Relaxed structures: MgHg3Zn2S6

In MgHg3Zn2S6, one S atom in 18 (next to 2 Hg and 2 Zn) was replaced by Cl, As or Se. All runs used one cell of 36 atoms, in which the atoms and the lattice relaxed.

Cl substituting for S (next to 2 Hg and 2 Zn) in MgHg3Zn2S6 (Cm), 1 in 18, relaxed in r2SCAN:
36
Lattice="7.563 6.0412 0.0403 -7.563 6.0412 -0.0403 -2.5611 0 9.2628" pbc="T T T"
Hg -3.12 6.041 0.387
Hg 3.982 4.034 0.619
Hg 3.982 8.048 0.619
Zn 0.406 2.136 1.041
Zn 0.406 9.946 1.041
Zn 0.529 6.041 1.083
S 1.626 4.032 1.645
Cl -6.021 6.041 1.564
S 1.626 8.051 1.645
S -1.578 2.018 2.249
S -1.578 10.064 2.249
S -1.513 6.041 2.316
Zn 5.824 6.041 3.546
Zn -1.737 4.005 3.553
Zn -1.737 8.077 3.553
Hg 2.161 4.08 4.191
Hg 2.161 8.002 4.191
Hg -5.29 6.041 4.477
S -3.846 3.972 4.594
S -3.846 8.111 4.594
S 3.745 6.041 4.656
S -7.707 6.041 5.199
S -0.149 4.028 5.276
S -0.149 8.055 5.276
Mg -0.225 2.006 6.669
Mg -0.251 6.041 6.694
Mg -0.225 10.077 6.669
Hg -3.571 3.981 7.144
Hg -3.571 8.102 7.144
Hg 3.891 6.041 7.212
S -2.259 1.977 8.014
S -2.308 6.041 8.023
S -2.259 10.105 8.014
S -5.922 3.99 8.207
S -5.922 8.093 8.207
S 1.607 6.041 8.281

Cl substituting for S (next to 2 Hg and 2 Zn) in MgHg3Zn2S6 (Cm), 1 in 18, relaxed in PBEsol:
36
Lattice="7.4753 6.0129 0.0389 -7.4753 6.0129 -0.0389 -2.5329 0 9.2208" pbc="T T T"
Hg -3.094 6.013 0.368
Hg 3.931 4.021 0.597
Hg 3.931 8.005 0.597
Zn 0.397 2.119 1.05
Zn 0.508 6.013 1.092
Zn 0.397 9.907 1.05
S 1.607 4.015 1.641
Cl -5.941 6.013 1.564
S 1.607 8.011 1.641
S -1.583 2.007 2.241
S -1.583 10.019 2.241
S -1.523 6.013 2.305
Zn -1.728 3.986 3.531
Zn 5.742 6.013 3.525
Zn -1.728 8.04 3.531
Hg 2.143 4.058 4.153
Hg 2.143 7.968 4.153
Hg -5.22 6.013 4.437
S -3.812 3.949 4.597
S -3.812 8.077 4.597
S 3.686 6.013 4.65
S -0.143 4.011 5.235
S -7.615 6.013 5.159
S -0.143 8.015 5.235
Mg -0.214 1.997 6.63
Mg -0.214 10.028 6.63
Mg -0.242 6.013 6.659
Hg -3.51 3.965 7.117
Hg -3.51 8.061 7.117
Hg 3.874 6.013 7.173
S -2.236 1.968 7.99
S -2.288 6.013 8
S -2.236 10.058 7.99
S -5.84 3.965 8.184
S -5.84 8.061 8.184
S 1.607 6.013 8.252

As substituting for S (next to 2 Hg and 2 Zn) in MgHg3Zn2S6 (Cm), 1 in 18, spin-polarized, relaxed in r2SCAN:
36
Lattice="7.5409 6.0336 0.0151 -7.5409 6.0336 -0.0151 -2.5851 0 9.2049" pbc="T T T"
Hg 3.993 3.963 0.524
Hg 3.993 8.104 0.524
Hg -3.621 6.034 0.79
Zn 0.514 6.034 1.044
Zn 0.438 2.11 1.105
Zn 0.438 9.957 1.105
S 1.65 4.057 1.587
As -5.999 6.034 1.582
S 1.65 8.01 1.587
S -1.628 2.042 2.248
S -1.628 10.025 2.248
S -1.506 6.034 2.254
Zn -1.749 4.038 3.526
Zn 5.759 6.034 3.502
Zn -1.749 8.029 3.526
Hg 2.185 4.031 4.087
Hg 2.185 8.037 4.087
Hg -5.361 6.034 4.153
S -3.851 4.018 4.601
S 3.685 6.034 4.63
S -3.851 8.049 4.601
S -0.113 4.013 5.218
S -7.701 6.034 5.193
S -0.113 8.054 5.218
Mg -0.211 2.012 6.634
Mg -0.197 6.034 6.609
Mg -0.211 10.055 6.634
Hg -3.621 4.023 7.159
Hg 3.934 6.034 7.184
Hg -3.621 8.044 7.159
S -2.253 6.034 7.928
S -2.271 2.022 7.967
S -2.271 10.046 7.967
S -5.904 4.09 8.2
S 1.624 6.034 8.225
S -5.904 7.977 8.2

As substituting for S (next to 2 Hg and 2 Zn) in MgHg3Zn2S6 (Cm), 1 in 18, spin-polarized, relaxed in PBEsol (doubtful):
36
Lattice="7.4522 5.9888 -0.01 -7.4522 5.9888 0.01 -2.5853 0 9.1902" pbc="T T T"
Hg 3.938 3.946 0.506
Hg 3.938 8.032 0.506
Hg -3.588 5.989 0.69
Zn 0.412 2.092 1.12
Zn 0.485 5.989 1.066
Zn 0.412 9.885 1.12
S 1.63 4.024 1.588
As -5.92 5.989 1.583
S 1.63 7.954 1.588
S -1.531 5.989 2.243
S -1.632 2.022 2.263
S -1.632 9.956 2.263
Zn -1.757 4.014 3.518
Zn 5.68 5.989 3.5
Zn -1.757 7.963 3.518
Hg 2.148 3.99 4.072
Hg -5.349 5.989 4.085
Hg 2.148 7.988 4.072
S -3.835 4.005 4.612
S 3.611 5.989 4.623
S -3.835 7.973 4.612
S -0.127 3.985 5.194
S -7.63 5.989 5.231
S -0.127 7.992 5.194
Mg -0.225 2.001 6.631
Mg -0.209 5.989 6.598
Mg -0.225 9.977 6.631
Hg -3.566 3.992 7.116
Hg 3.896 5.989 7.141
Hg -3.566 7.985 7.116
S -2.252 5.989 7.939
S -2.275 2.009 7.979
S -2.275 9.968 7.979
S -5.819 4.035 8.203
S 1.607 5.989 8.213
S -5.819 7.943 8.203

Se substituting for S (next to 2 Hg and 2 Zn) in MgHg3Zn2S6 (Cm), 1 in 18, relaxed in r2SCAN:
36
Lattice="7.5055 6.0236 0.0306 -7.5055 6.0236 -0.0306 -2.5535 0 9.2692" pbc="T T T"
Hg 3.995 4 0.594
Hg -3.421 6.024 0.564
Hg 3.995 8.047 0.594
Zn 0.443 2.09 1.067
Zn 0.507 6.024 1.078
Zn 0.443 9.957 1.067
S 1.639 4.034 1.623
Se -5.866 6.024 1.58
S 1.639 8.013 1.623
S -1.582 2.019 2.275
S -1.529 6.024 2.285
S -1.582 10.028 2.275
Zn -1.747 4.019 3.559
Zn 5.758 6.024 3.581
Zn -1.747 8.028 3.559
Hg 2.165 4.016 4.135
Hg 2.165 8.031 4.135
Hg -5.348 6.024 4.162
S -3.837 4.011 4.639
S -3.837 8.036 4.639
S 3.666 6.024 4.672
S -0.126 4.015 5.266
S -7.656 6.024 5.252
S -0.126 8.032 5.266
Mg -0.218 2.011 6.686
Mg -0.213 6.024 6.68
Mg -0.218 10.036 6.686
Hg -3.574 4.017 7.17
Hg 3.913 6.024 7.224
Hg -3.574 8.03 7.17
S -2.263 2.015 8.018
S -2.253 6.024 8.025
S -2.263 10.032 8.018
S -5.875 4.014 8.241
S -5.875 8.033 8.241
S 1.613 6.024 8.294

Se substituting for S (next to 2 Hg and 2 Zn) in MgHg3Zn2S6 (Cm), 1 in 18, relaxed in PBEsol:
36
Lattice="7.4329 5.991 0.025 -7.4329 5.991 -0.025 -2.5354 0 9.2202" pbc="T T T"
Hg -3.397 5.991 0.541
Hg 3.943 3.979 0.568
Hg 3.943 8.003 0.568
Zn 0.426 2.081 1.077
Zn 0.492 5.991 1.087
Zn 0.426 9.901 1.077
S 1.624 4.013 1.618
Se -5.813 5.991 1.577
S 1.624 7.969 1.618
S -1.59 2.008 2.264
S -1.535 5.991 2.272
S -1.59 9.974 2.264
Zn -1.745 3.998 3.534
Zn -1.745 7.984 3.534
Zn 5.691 5.991 3.55
Hg 2.146 3.995 4.107
Hg -5.293 5.991 4.139
Hg 2.146 7.987 4.107
S -3.813 3.989 4.628
S -3.813 7.993 4.628
S 3.62 5.991 4.656
S -0.127 3.993 5.221
S -7.583 5.991 5.214
S -0.127 7.989 5.221
Mg -0.211 2.001 6.647
Mg -0.208 5.991 6.64
Mg -0.211 9.982 6.647
Hg -3.517 3.993 7.13
Hg -3.517 7.989 7.13
Hg 3.893 5.991 7.177
S -2.247 2.001 7.989
S -2.238 5.991 7.995
S -2.247 9.981 7.989
S -5.801 3.991 8.208
S -5.801 7.991 8.208
S 1.612 5.991 8.256
